Relaxed structures: SnSe

The crystal structure of SnSe was changed from Pnma to rocksalt, Cmcm or wurtzite. The composition was held, and the atoms and the lattice relaxed within each structure's symmetry.

SnSe (P63mc), unstable to distortion according to a learned potential, relaxed in rev-vdW-DF2 (VASP):
{"group": "P6_3mc", "cell": {"a": 5.067, "c": 6.154}, "sites": [["Se", "2b", "1/3", "2/3", 0.4215], ["Sn", "2b", "1/3", "2/3", 0.9545]]}
